Relaxed structures: NbCuIn2

One point defect at a time was put into NbCuIn2: Nb vacancy; In-on-Nb antisite; Cu-on-In antisite. The perfect cell has 32 atoms. Its lattice was held, and the atoms relaxed.

NbCuIn2 (P4/mmm), relaxed in PBEsol:
{"group": "P4/mmm", "cell": {"a": 4.204, "c": 3.981}, "sites": [["Cu", "1c", 0.5, 0.5, 0], ["In", "2e", 0, 0.5, 0.5], ["Nb", "1a", 0, 0, 0]]}

A neutral Nb vacancy in NbCuIn2 (P4/mmm), 32-atom cell, relaxed in r2SCAN:
{"group": "I4/mmm", "cell": {"a": 8.472, "c": 16.038}, "sites": [["Cu", "8f", 0.25, 0.25, 0.25], ["Cu", "8h", 0.2384, 0.2384, 0.5], ["In", "16n", 0, 0.2448, 0.117], ["In", "16n", 0, 0.2513, 0.3726], ["Nb", "2b", 0, 0, 0.5], ["Nb", "4c", 0, 0.5, 0], ["Nb", "4d", 0, 0.5, 0.25], ["Nb", "4e", 0, 0, 0.2453]]}

A neutral Nb vacancy in NbCuIn2 (P4/mmm), 32-atom cell, relaxed in PBEsol:
{"group": "I4/mmm", "cell": {"a": 8.408, "c": 15.924}, "sites": [["Cu", "8f", 0.25, 0.25, 0.25], ["Cu", "8h", 0.239, 0.239, 0.5], ["In", "16n", 0, 0.2445, 0.1171], ["In", "16n", 0, 0.2514, 0.3727], ["Nb", "2b", 0, 0, 0.5], ["Nb", "4c", 0, 0.5, 0], ["Nb", "4d", 0, 0.5, 0.25], ["Nb", "4e", 0, 0, 0.2457]]}

A neutral In-on-Nb antisite in NbCuIn2 (P4/mmm), 32-atom cell, relaxed in r2SCAN:
{"group": "I4/mmm", "cell": {"a": 8.472, "c": 16.038}, "sites": [["Cu", "8f", 0.25, 0.25, 0.25], ["Cu", "8h", 0.2442, 0.2442, 0.5], ["In", "2a", 0, 0, 0], ["In", "16n", 0, 0.2513, 0.3755], ["In", "16n", 0, 0.2519, 0.1273], ["Nb", "2b", 0, 0, 0.5], ["Nb", "4c", 0, 0.5, 0], ["Nb", "4d", 0, 0.5, 0.25], ["Nb", "4e", 0, 0, 0.252]]}

A neutral In-on-Nb antisite in NbCuIn2 (P4/mmm), 32-atom cell, relaxed in PBEsol:
{"group": "I4/mmm", "cell": {"a": 8.408, "c": 15.924}, "sites": [["Cu", "8f", 0.25, 0.25, 0.25], ["Cu", "8h", 0.2445, 0.2445, 0.5], ["In", "2a", 0, 0, 0], ["In", "16n", 0, 0.2512, 0.3755], ["In", "16n", 0, 0.2517, 0.1272], ["Nb", "2b", 0, 0, 0.5], ["Nb", "4c", 0, 0.5, 0], ["Nb", "4d", 0, 0.5, 0.25], ["Nb", "4e", 0, 0, 0.2522]]}

A neutral Cu-on-In antisite in NbCuIn2 (P4/mmm), 32-atom cell, relaxed in r2SCAN:
{"group": "Immm", "cell": {"a": 8.472, "b": 8.472, "c": 16.038}, "sites": [["Cu", "2a", 0, 0, 0], ["Cu", "8l", 0, 0.2369, 0.1228], ["Cu", "8l", 0, 0.2513, 0.3762], ["In", "2b", 0, 0.5, 0.5], ["In", "2c", 0, 0, 0.5], ["In", "2d", 0, 0.5, 0], ["In", "4i", 0, 0, 0.2506], ["In", "4j", 0, 0.5, 0.2489], ["In", "8k", 0.25, 0.25, 0.25], ["In", "8n", 0.2363, 0.2416, 0], ["Nb", "8m", 0.2486, 0, 0.1253], ["Nb", "8m", 0.2497, 0, 0.3761]]}

A neutral Cu-on-In antisite in NbCuIn2 (P4/mmm), 32-atom cell, relaxed in PBEsol:
{"group": "Immm", "cell": {"a": 8.408, "b": 8.408, "c": 15.924}, "sites": [["Cu", "2a", 0, 0, 0], ["Cu", "8l", 0, 0.2372, 0.123], ["Cu", "8l", 0, 0.2512, 0.3764], ["In", "2b", 0, 0.5, 0.5], ["In", "2c", 0, 0, 0.5], ["In", "2d", 0, 0.5, 0], ["In", "4i", 0, 0, 0.2508], ["In", "4j", 0, 0.5, 0.249], ["In", "8k", 0.25, 0.25, 0.25], ["In", "8n", 0.2364, 0.2418, 0], ["Nb", "8m", 0.2482, 0, 0.1253], ["Nb", "8m", 0.2499, 0, 0.3762]]}
